Relaxed structures: ScAg4

In ScAg4, every Ag atom was replaced by Mg or Au. Each began in the structure of ScAg4, and the atoms and the lattice relaxed within its symmetry.

ScAg4 (I4/m), relaxed in PBEsol (VASP):
{"group": "I4/m", "cell": {"a": 6.524, "c": 4.035}, "sites": [["Ag", "8h", 0.0995, 0.6993, 0.5], ["Sc", "2a", 0, 0, 0]]}

ScAg4 (I4/m), relaxed in LDA (GPAW):
{"group": "I4/m", "cell": {"a": 6.439, "c": 3.985}, "sites": [["Ag", "8h", 0.0998, 0.6994, 0.5], ["Sc", "2a", 0, 0, 0]]}

ScAg4 (I4/m), relaxed in vdW-DF-C09 (SIESTA):
{"group": "I4/m", "cell": {"a": 6.532, "c": 4.043}, "sites": [["Ag", "8h", 0.0993, 0.6998, 0.5], ["Sc", "2a", 0, 0, 0]]}

ScMg4 (I4/m), relaxed in LDA (GPAW):
{"group": "I4/m", "cell": {"a": 6.829, "c": 4.651}, "sites": [["Mg", "8h", 0.0892, 0.7018, 0.5], ["Sc", "2a", 0, 0, 0]]}

ScMg4 (I4/m), relaxed in vdW-DF-C09 (SIESTA):
{"group": "I4/m", "cell": {"a": 6.941, "c": 4.7}, "sites": [["Mg", "8h", 0.0893, 0.7013, 0.5], ["Sc", "2a", 0, 0, 0]]}

ScAu4 (I4/m), relaxed in PBEsol (VASP):
{"group": "I4/m", "cell": {"a": 6.529, "c": 4.037}, "sites": [["Au", "8h", 0.1018, 0.7023, 0.5], ["Sc", "2a", 0, 0, 0]]}

ScAu4 (I4/m), relaxed in LDA (GPAW):
{"group": "I4/m", "cell": {"a": 6.498, "c": 4.012}, "sites": [["Au", "8h", 0.1019, 0.7027, 0.5], ["Sc", "2a", 0, 0, 0]]}

ScAu4 (I4/m), relaxed in vdW-DF-C09 (SIESTA):
{"group": "I4/m", "cell": {"a": 6.556, "c": 4.058}, "sites": [["Au", "8h", 0.1011, 0.7026, 0.5], ["Sc", "2a", 0, 0, 0]]}
